Relaxed structures: Ba2ZnO3

In Ba2ZnO3, one O atom in 12 (site 3 of 4) was replaced by P or S. All runs used one cell of 24 atoms, in which the atoms and the lattice relaxed.

P substituting for O (site 3 of 4) in Ba2ZnO3 (C2/c), 1 in 12, spin-polarized, relaxed in HSE06 (VASP):
24
Lattice="-6.0654 -0.1307 -0.0362 -2.9035 5.7307 0.0144 0.7515 -0.0539 -12.6776" pbc="T T T"
O -7.123 4.411 -12.036
Ba -3.599 4.476 -11.48
O -3.406 1.796 -10.948
Ba -0.708 2.269 -10.87
Zn -3.819 -0.115 -10.516
O -5.519 -0.044 -9.471
O -5.355 4.618 -9.428
Zn -1.163 0.022 -8.389
Ba -4.051 2.259 -8.324
O -1.503 1.936 -7.978
Ba -7.172 4.395 -7.327
O -3.801 4.551 -6.799
O -4.4 1.003 -5.961
Ba -0.987 1.145 -5.424
Ba -4.177 3.226 -4.676
O -6.731 3.672 -4.735
Zn -6.975 5.615 -4.28
O -2.694 1.067 -3.378
O -5.7 -0.072 -3.147
Zn -1.374 0.104 -2.165
Ba -1.774 3.234 -2.108
P -4.943 3.685 -1.634
Ba -4.345 0.716 -0.889
O -1.482 1.123 -0.458

P substituting for O (site 3 of 4) in Ba2ZnO3 (C2/c), 1 in 12, spin-polarized, relaxed in PBEsol (VASP):
24
Lattice="-5.9097 -0.0918 -0.0278 -2.8652 5.709 -0.0132 0.7481 0.0107 -12.6303" pbc="T T T"
O -6.888 4.463 -12.042
Ba -3.528 4.52 -11.451
O -3.304 1.869 -10.922
Ba -0.663 2.315 -10.809
Zn -3.67 -0.036 -10.492
O -5.337 0.051 -9.423
O -5.235 4.618 -9.422
Zn -1.121 0.078 -8.353
Ba -3.977 2.301 -8.286
O -1.424 1.991 -7.973
Ba -6.97 4.459 -7.314
O -3.776 4.593 -6.797
O -4.238 1.065 -5.938
Ba -1.003 1.192 -5.393
O -6.631 3.699 -4.756
Ba -4.05 3.311 -4.648
Zn -6.846 5.631 -4.297
O -2.691 1.132 -3.307
O -5.629 -0.084 -3.196
Zn -1.403 0.11 -2.147
Ba -1.741 3.25 -2.064
P -4.813 3.679 -1.644
Ba -4.346 0.771 -0.898
O -1.307 1.139 -0.455

P substituting for O (site 3 of 4) in Ba2ZnO3 (C2/c), 1 in 12, spin-polarized, relaxed in r2SCAN (VASP):
24
Lattice="-5.9987 -0.1115 -0.0267 -2.89 5.744 0.0011 0.7627 -0.017 -12.7367" pbc="T T T"
O -7.015 4.455 -12.093
Ba -3.578 4.517 -11.535
O -3.374 1.83 -11.006
Ba -0.673 2.3 -10.909
Zn -3.752 -0.077 -10.565
O -5.428 -0.015 -9.497
O -5.296 4.661 -9.483
Zn -1.127 0.053 -8.422
Ba -4.014 2.29 -8.357
O -1.433 1.972 -8.045
Ba -7.056 4.45 -7.363
O -3.807 4.597 -6.849
O -4.294 1.039 -5.981
Ba -1 1.177 -5.442
Ba -4.102 3.29 -4.687
O -6.702 3.712 -4.748
Zn -6.927 5.653 -4.308
O -2.7 1.093 -3.358
O -5.684 -0.029 -3.212
Zn -1.391 0.104 -2.181
Ba -1.75 3.243 -2.098
P -4.878 3.721 -1.64
Ba -4.375 0.737 -0.896
O -1.375 1.123 -0.475

S substituting for O (site 3 of 4) in Ba2ZnO3 (C2/c), 1 in 12, relaxed in HSE06 (VASP):
24
Lattice="-6.0007 -0.0941 -0.0444 -2.9086 5.7402 -0.0089 0.7244 -0.0167 -12.6916" pbc="T T T"
O -7.025 4.487 -12.126
Ba -3.615 4.529 -11.55
O -3.381 1.854 -10.988
Ba -0.735 2.322 -10.852
Zn -3.776 -0.06 -10.551
O -5.458 0.044 -9.494
O -5.351 4.649 -9.482
Zn -1.162 0.049 -8.412
Ba -4.059 2.304 -8.338
O -1.508 1.967 -8.005
Ba -7.127 4.465 -7.358
O -3.838 4.604 -6.837
O -4.362 1.047 -5.957
Ba -1.037 1.175 -5.437
O -6.736 3.709 -4.794
Ba -4.16 3.291 -4.672
Zn -6.975 5.648 -4.318
O -2.715 1.063 -3.323
O -8.595 5.627 -3.173
Zn -1.384 0.125 -2.152
Ba -1.719 3.274 -2.077
S -4.838 3.683 -1.689
Ba -4.387 0.825 -0.894
O -1.369 1.133 -0.452

S substituting for O (site 3 of 4) in Ba2ZnO3 (C2/c), 1 in 12, relaxed in PBEsol (VASP):
24
Lattice="-5.9276 -0.0874 -0.0307 -2.8789 5.6911 -0.0091 0.7439 -0.0024 -12.593" pbc="T T T"
O -6.911 4.452 -12.045
Ba -3.555 4.51 -11.455
O -3.319 1.86 -10.911
Ba -0.687 2.317 -10.743
Zn -3.696 -0.046 -10.477
O -5.36 0.054 -9.403
O -5.272 4.586 -9.406
Zn -1.133 0.056 -8.339
Ba -4.001 2.288 -8.265
O -1.449 1.97 -7.955
Ba -7.01 4.438 -7.292
O -3.797 4.567 -6.774
O -4.27 1.051 -5.915
Ba -1.022 1.172 -5.378
O -6.663 3.669 -4.734
Ba -4.08 3.282 -4.609
Zn -6.883 5.6 -4.282
O -2.708 1.089 -3.269
O -8.524 5.585 -3.182
Zn -1.378 0.131 -2.123
Ba -1.708 3.26 -2.039
S -4.788 3.668 -1.665
Ba -4.353 0.831 -0.889
O -1.306 1.136 -0.433

S substituting for O (site 3 of 4) in Ba2ZnO3 (C2/c), 1 in 12, relaxed in r2SCAN (VASP):
24
Lattice="-5.9657 -0.0884 -0.0379 -2.8972 5.744 -0.0092 0.7342 -0.0097 -12.7309" pbc="T T T"
O -6.953 4.495 -12.159
Ba -3.601 4.54 -11.579
O -3.376 1.86 -11.022
Ba -0.705 2.328 -10.87
Zn -3.743 -0.052 -10.589
O -5.409 0.027 -9.511
O -5.318 4.661 -9.511
Zn -1.145 0.052 -8.436
Ba -4.034 2.305 -8.358
O -1.453 1.973 -8.05
Ba -7.055 4.478 -7.376
O -3.846 4.611 -6.864
O -4.288 1.052 -5.968
Ba -1.041 1.178 -5.444
O -6.726 3.718 -4.783
Ba -4.114 3.309 -4.672
Zn -6.936 5.655 -4.324
O -2.721 1.069 -3.311
O -5.681 -0.082 -3.211
Zn -1.382 0.131 -2.159
Ba -1.708 3.281 -2.073
S -4.804 3.707 -1.689
Ba -4.371 0.831 -0.9
O -1.34 1.136 -0.46
